RbSi3VO9 (P-6c2)

The starting structure is that of RbGe3NbO9 (P-6c2), with Nb replaced by V, and Ge replaced by Si.

VASP relaxed the atoms and the lattice in PBE+U, with PBE PAW potentials (O, Si, V_pv, Rb_sv), a 520 eV cutoff, Gaussian smearing of 0.05 eV, U = 3.25 eV on V d and 4×4×3 k-points along the computed cell's own vectors. r2SCAN was run once at that geometry, with no U, from the same starting spins. The spins are collinear and spin–orbit coupling is left out, so no moment has an orbital part. An atom's moment is the part within a sphere round it, so the atoms' moments needn't add up to the cell's.

Computing times, on virtual CPUs of a shared Intel Xeon server
Method | k-points | Work | Runs | Total CPU time
PBE+U (VASP) | 4×4×3 | 1 cell of 28 atoms, relaxed | 3 | 62 min
r2SCAN (VASP) | 4×4×3 | 1 cell of 28 atoms, fixed geometry | 1 | 40 min
A total includes any relaxation, mostly from another method's geometry, and further runs for band edges, spin states, other properties or references, whose cells and meshes can differ.

The PBE+U formation energy is against the pure elements, each relaxed by the same method but with no U on V. It includes the fitted corrections of Wang et al. (2021) that the Materials Project uses: −0.687 eV for each O and −1.700 eV for each V. In a test on known compounds, such values lay typically 0.05 eV per atom from measured enthalpies, and over 0.18 in one case of ten. It doesn't show whether the crystal is stable against other compounds.

Net spin moment of the 28-atom cell: PBE+U gives 0.00 μB, r2SCAN gives 0.00 μB
Formation energy: PBE+U gives −2.906 eV/atom
Volume: PBE+U gives 13.93 Å³ per atom

In PBE+U the state given has no atom with a moment of 0.1 μB or more, and a gap at the computed k-points. Its spins started with sizes of 3 μB on V. The crystal was first relaxed from a start with parallel spins, and one other pattern of signs was then tried at that geometry. That ended with much the same moments as the first. An order that wasn't tried may lie lower. The relaxation kept the symmetry of the atoms and their starting spins. Any distortions of under 0.02 Å were then averaged out.

The crystal is hexagonal (P-6c2). Its 28-atom cell in JSON:
{"lattice_angstrom": [[6.8181, 0.0, 0.0], [-3.409, 5.9046, 0.0], [0.0, 0.0, 9.6905]], "species": ["O", "O", "O", "O", "O", "O", "O", "O", "O", "O", "O", "O", "O", "O", "O", "O", "O", "O", "Si", "Si", "Si", "Si", "Si", "Si", "V", "V", "Rb", "Rb"], "fractional": [[0.2529, 0.1817, 0.25], [0.9288, 0.7471, 0.25], [0.8183, 0.0712, 0.25], [0.8183, 0.7471, 0.75], [0.9288, 0.1817, 0.75], [0.2529, 0.0712, 0.75], [0.1105, 0.4356, 0.112], [0.3251, 0.8895, 0.388], [0.5644, 0.6749, 0.388], [0.5644, 0.6749, 0.112], [0.3251, 0.8895, 0.112], [0.5644, 0.8895, 0.888], [0.3251, 0.4356, 0.888], [0.1105, 0.6749, 0.888], [0.3251, 0.4356, 0.612], [0.1105, 0.6749, 0.612], [0.1105, 0.4356, 0.388], [0.5644, 0.8895, 0.612], [0.0814, 0.2872, 0.25], [0.2058, 0.9186, 0.25], [0.7128, 0.7942, 0.25], [0.7128, 0.9186, 0.75], [0.2058, 0.2872, 0.75], [0.0814, 0.7942, 0.75], [0.3333, 0.6667, 0.0], [0.3333, 0.6667, 0.5], [0.6667, 0.3333, 0.0], [0.6667, 0.3333, 0.5]]}

Spin moments in μB, in the same order of atoms:
PBE+U: 0.00 0.00 0.00 0.00 0.00 0.00 0.00 0.00 0.00 0.00 0.00 0.00 0.00 0.00 0.00 0.00 0.00 0.00 0.00 0.00 0.00 0.00 0.00 0.00 0.00 0.00 0.00 0.00
r2SCAN: 0.00 0.00 0.00 0.00 0.00 0.00 0.00 0.00 0.00 0.00 0.00 0.00 0.00 0.00 0.00 0.00 0.00 0.00 0.00 0.00 0.00 0.00 0.00 0.00 0.00 0.00 0.00 0.00